Crystal record: Sc3InS6 (Cmc21)

This crystal was modelled from Bi3InS6 (Cmc21) by replacing Bi by Sc.

How was it computed?
r2SCAN: meta-GGA DFT (VASP), gave the structure
HSE06: hybrid DFT (VASP), at the r2SCAN geometry
PBEsol: plane-wave DFT (VASP), relaxed for itself

Computing times, on virtual CPUs of a shared Intel Xeon server
Method | k-points | One run
r2SCAN (VASP) | 2×2×3 | 5.9 min on 2 CPUs
PBEsol (VASP) | 2×2×3 | 3.9 min on 1 CPU
HSE06 (VASP) | 1×1×2 | 3.9 min on 2 CPUs
HSEsol (VASP) | 1×1×2 | 4 min on 2 CPUs
One run is the wall time to compute the 20-atom cell from scratch, at fixed geometry with those k-points, plus any analysis of its bands, orbitals and charges, which differs between methods.

The HSE06 k-mesh misses a band edge, which was reached by a step of 0.12 eV along the r2SCAN bands. The formation energy's elemental references include the S8 molecule.

What does the calculation predict?
Property | Method and value
Band gap (eV) | r2SCAN gives 1.89, HSE06 gives 2.66, PBEsol gives 1.42
Formation energy (eV/atom) | r2SCAN gives −1.742, PBEsol gives −1.545
Volume per atom (Å³) | r2SCAN gives 20.69, PBEsol gives 19.88
Harmonic-mean hole mass (m_e) | r2SCAN gives 0.65, PBEsol gives 0.61

In r2SCAN the gap is indirect; the valence edge is mainly S p; the conduction edge is mainly Sc d.

What is known of its stability?
At 0 K, the machine-learned potential PET-MAD-S 1.6 finds no imaginary vibration in a supercell of 40 atoms.

Where are the atoms?
data_Sc3InS6
_symmetry_space_group_name_H-M 'Cmc21'
_symmetry_Int_Tables_number 36
_cell_length_a 10.195
_cell_length_b 12.824
_cell_length_c 6.33
_cell_angle_alpha 90
_cell_angle_beta 90
_cell_angle_gamma 90
loop_
_atom_site_label
_atom_site_fract_x
_atom_site_fract_y
_atom_site_fract_z
S1 0 0.7187 0.2875
S2 0 0.4667 0.2247
S3 0.1632 0.0356 0.722
S4 0.176 0.22 0.1885
In1 0 0.2946 0.4074
Sc1 0 0.0931 0.0174
Sc2 0.3131 0.0963 0.4226

Sc has 7 S at 2.56 to 2.90 Å; In has 4 S at 2.41 to 2.49 Å.